K2HfBrI5 (I4mm)

This crystal was derived from Cs2HfBrI5 (I4mm) by replacing Cs by K.

Method
Our DFT code relaxed the cell in r2SCAN, with our DFT code's soft PAW datasets, plane waves to 500 eV, Gaussian smearing of 0.02 eV. That geometry also served for the hybrid HSE06 (our DFT code). A copy was also relaxed with PBEsol (our DFT code).

Computing times, on virtual CPUs of a shared AMD EPYC server
Method | k-points | One run
r2SCAN (our DFT code) | 4×4×4 | 71 s on 1 CPU
PBEsol (our DFT code) | 4×4×4 | 38 s on 1 CPU
r2SCAN+SOC (our DFT code) | 4×4×4 | 69 s on 4 CPUs
TASK (GPAW) | 4×4×4 | not given
HSE06 (our DFT code) | 2×2×2 | 61 s on 1 CPU
DD-r2SCANH+SOC (our DFT code) | 2×2×2 | 2.8 min on 4 CPUs
One run is the wall time to compute the 9-atom cell from scratch, at fixed geometry with those k-points, plus any analysis of its bands, orbitals and charges, which differs between methods. One run of DD-r2SCANH+SOC (our DFT code) leaves out the run for its permittivity.

A machine-learned potential finds that this structure, once disturbed, distorts and gains at least 21 meV per atom. Spin-orbit coupling is left out of the properties listed below, though the crystal holds I. The formation energy's elemental references include the Br2 molecule and the I2 molecule.

Structure
The crystal is tetragonal (I4mm). Its primitive cell in fractional coordinates:
a, b, c = 8.034, 8.034, 8.034 Å; α, β, γ = 118.27°, 118.27°, 93.02°
Br 0.9873 0.9873 0
I 0.4981 0.4981 0
I 0.9946 0.5047 0
I 0.9946 0.9946 0.49
I 0.5047 0.9946 0
I 0.5047 0.5047 0.51
K 0.4999 0.9999 0.5
K 0.9999 0.4999 0.5
Hf 0.7542 0.7542 0

Stability
At 0 K, r2SCAN finds it unstable, with imaginary vibration at the zone centre (down to 31i cm⁻¹).

Properties
Band gap (eV): r2SCAN gives 2.36, HSE06 gives 2.95, PBEsol gives 1.87
Formation energy (eV/atom): r2SCAN gives −1.572, PBEsol gives −1.418
Volume per atom (Å³): r2SCAN gives 41.75, PBEsol gives 39.45
Mean electronic permittivity: r2SCAN gives 3.72, PBEsol gives 4.38

In r2SCAN the gap is direct; the valence edge is mainly I p; the conduction edge is mainly Hf d. The hybrid DD-r2SCANH+SOC in our DFT code disagrees on the band gap, giving 3.75 eV.